Crystal record: GdRuPdSi2 (I-4m2)

The starting structure is that of GdRu2Si2 (I4/mmm), with 1/2 of the Ru replaced by Pd in one ordered arrangement.

How was it computed?
We optimised the atoms and lattice with plane-wave PBE, keeping the symmetry. We then ran r2SCAN on the result. For comparison we relaxed it with the machine-learned potential SevenNet-l3i5.

Computing times, on virtual CPUs of a shared Intel Xeon (Granite Rapids) server
Method | k-points | One run
PBE | 9×9×9 | 3 min on 2 CPUs
r2SCAN | 9×9×9 | 4.1 min on 2 CPUs
SevenNet-l3i5 | n/a | under 1 s on 1 CPU
One run is the wall time to compute the 5-atom cell from scratch, at fixed geometry with those k-points, plus any analysis of its bands, orbitals and charges, which differs between methods.

The density of states is a broadened average over interpolated bands, and can be 20% or more from the value at the Fermi level itself. PBE: Without U the 4f levels lie too near the Fermi level. r2SCAN: Without U the 4f levels lie too near the Fermi level. Bulk GdRuPdSi2 was computed with parallel spins. At its relaxed geometry under PBE, the lower of two antiparallel starts ends within 15 meV per magnetic atom, so the true order is left open.

Where are the atoms?
The crystal is tetragonal (I-4m2). Its primitive cell in POSCAR format:
GdRuPdSi2
1.0
0 -4.0893 0
4.0893 0 0
2.0446 -2.0446 5.0698
Si Ru Pd Gd
2 1 1 1
Direct
0.6212 0.6212 0.7576
0.3788 0.3788 0.2424
0.75 0.25 0.5
0.25 0.75 0.5
0 0 0

What is known of its stability?
At 0 K, PBE finds no imaginary vibration at the zone centre.

What does the calculation predict?
Property | PBE | SevenNet-l3i5 | r2SCAN
Formation energy (eV/atom) | −0.899 | −0.885 | n/a
Spin moment per atom (μB) | 1.42 | n/a | 1.45
Volume per atom (Å³) | 16.96 | 17.06 | n/a
Bulk modulus (GPa) | 143 | 145 | n/a
Density of states at E_F (states/eV per atom) | 0.50 | n/a | 0.41
Shear modulus (GPa) | 84 | 44 | n/a
Highest phonon at Γ (cm⁻¹) | 418 | 384 | n/a

It has no band gap in PBE.